Computed properties of WRh6Sn (P4/mmm)

The starting structure is a calculated one from the Alexandria database (agm005761793).

The geometry is from r2SCAN (our DFT code, 500 eV cutoff) under symmetry constraints. Values from PBEsol (our DFT code) follow a separate relaxation.

Computing times, on virtual CPUs of a shared AMD EPYC server
Method | k-points | One run
r2SCAN (our DFT code) | 10×10×5 | 70 s on 1 CPU
r2SCAN (GPAW) | 10×10×5 | not given
PBEsol (our DFT code) | 10×10×5 | 46 s on 1 CPU
LAK (VASP) | 10×10×5 | not given
rMGGAC (VASP) | 10×10×5 | not given
HSE06 (our DFT code) | 8×8×4 | 2.1 min on 6 CPUs
One run is the wall time to compute the 8-atom cell from scratch, at fixed geometry with those k-points, plus any analysis of its bands, orbitals and charges, which differs between methods.

The resistivity is only the part that phonons cause in a perfect, ordered crystal, by the Boltzmann equation with harmonic phonons and no thermal expansion. In tests, half of 74 compounds measured 1.1 to 2 times r2SCAN's value, or 1.2 to 2.1 times PBEsol's, in part from their defects. A quarter measured more, carbides often several times as much, and a few about a third less than was computed. Spin-orbit coupling is left out, and can matter with W: in tests with Ta, W, Re, Ir and Pt, leaving it out put the resistivity 4 to 36% low. The mean over directions is the inverse of the mean conductivity, and is near a polycrystal's value.

Property | r2SCAN | PBEsol
Formation energy (eV/atom) | −0.324 | −0.334
Volume per atom (Å³) | 14.59 | 14.38
Resistivity from phonons at 300 K (mean over directions), in μΩ cm | n/a | 17.1
Bulk modulus (GPa) | n/a | 264

It has no band gap in r2SCAN, and the states at the Fermi level are mainly Rh d. It has none in HSE06 either.

At 0 K, PBEsol finds no imaginary vibration in a supercell of 256 atoms.

The crystal is tetragonal (P4/mmm). Its primitive cell in POSCAR format:
WRh6Sn
1.0
3.8723 0 0
0 3.8723 0
0 0 7.7822
Rh Sn W
6 1 1
Direct
0.5 0.5 0
0.5 0.5 0.5
0 0.5 0.2364
0 0.5 0.7636
0.5 0 0.2364
0.5 0 0.7636
0 0 0.5
0 0 0